Relaxed structures: TiMoN2

The amount of Nb in TiMoN2 was varied, by putting it in place of one Ti atom in cells of 36 and 16 atoms. In each cell the atoms and the lattice relaxed.

TiMoN2 (P-6m2), relaxed in r2SCAN (VASP):
{"group": "P-6m2", "cell": {"a": 2.861, "c": 5.574}, "sites": [["Mo", "1f", "2/3", "1/3", 0.5], ["N", "2h", "1/3", "2/3", 0.2564], ["Ti", "1e", "2/3", "1/3", 0]]}

Nb substituting for Ti in TiMoN2 (P-6m2), 11.1% Nb, relaxed in r2SCAN (VASP):
{"group": "R3m", "cell": {"a": 8.598, "c": 16.762}, "sites": [["Mo", "3a", 0, 0, 0.0556], ["Mo", "3a", 0, 0, 0.3877], ["Mo", "3a", 0, 0, 0.7233], ["Mo", "18c", 0.0003, 0.3334, 0.7222], ["N", "9b", 0.2212, 0.4423, 0.3077], ["N", "9b", 0.2212, 0.4424, 0.1367], ["N", "9b", 0.2216, 0.1108, 0.8037], ["N", "9b", 0.2217, 0.1109, 0.9744], ["N", "9b", 0.222, 0.444, 0.8036], ["N", "9b", 0.2221, 0.4442, 0.974], ["Nb", "3a", 0, 0, 0.5555], ["Ti", "3a", 0, 0, 0.222], ["Ti", "3a", 0, 0, 0.8891], ["Ti", "18c", 0.0002, 0.3344, 0.5556]]}

Nb substituting for Ti in TiMoN2 (P-6m2), 11.1% Nb, relaxed in LDA (Quantum ESPRESSO):
{"group": "R3m", "cell": {"a": 8.484, "c": 16.504}, "sites": [["Mo", "3a", 0, 0, 0.0557], ["Mo", "3a", 0, 0, 0.3876], ["Mo", "3a", 0, 0, 0.7234], ["Mo", "18c", 0.0003, 0.3335, 0.7222], ["N", "9b", 0.221, 0.4419, 0.3072], ["N", "9b", 0.221, 0.4419, 0.1372], ["N", "9b", 0.2216, 0.1108, 0.8044], ["N", "9b", 0.2217, 0.1109, 0.9736], ["N", "9b", 0.222, 0.4441, 0.8043], ["N", "9b", 0.2221, 0.4442, 0.9733], ["Nb", "3a", 0, 0, 0.5555], ["Ti", "3a", 0, 0, 0.222], ["Ti", "3a", 0, 0, 0.8891], ["Ti", "18c", 0.0003, 0.3345, 0.5556]]}

Nb substituting for Ti in TiMoN2 (P-6m2), 25% Nb, relaxed in r2SCAN (VASP):
{"group": "P-6m2", "cell": {"a": 5.747, "c": 5.601}, "sites": [["Mo", "1d", "1/3", "2/3", 0.5], ["Mo", "3k", 0.3347, 0.1673, 0.5], ["N", "2i", "2/3", "1/3", 0.2554], ["N", "6n", 0.1652, 0.3303, 0.2552], ["Nb", "1c", "1/3", "2/3", 0], ["Ti", "3j", 0.3335, 0.1668, 0]]}

Nb substituting for Ti in TiMoN2 (P-6m2), 25% Nb, relaxed in LDA (Quantum ESPRESSO):
{"group": "P-6m2", "cell": {"a": 5.671, "c": 5.52}, "sites": [["Mo", "1b", 0, 0, 0.5], ["Mo", "3k", 0.0013, 0.5006, 0.5], ["N", "2h", "1/3", "2/3", 0.2537], ["N", "6n", 0.3369, 0.1684, 0.2541], ["Nb", "1a", 0, 0, 0], ["Ti", "3j", 0.0003, 0.5001, 0]]}

Nb substituting for Ti in TiMoN2 (P-6m2), 25% Nb, relaxed in rSCAN (VASP):
{"group": "P-6m2", "cell": {"a": 5.739, "c": 5.59}, "sites": [["Mo", "1f", "2/3", "1/3", 0.5], ["Mo", "3k", 0.1674, 0.3347, 0.5], ["N", "2h", "1/3", "2/3", 0.2548], ["N", "6n", 0.3302, 0.1651, 0.2549], ["Nb", "1e", "2/3", "1/3", 0], ["Ti", "3j", 0.1667, 0.3335, 0]]}
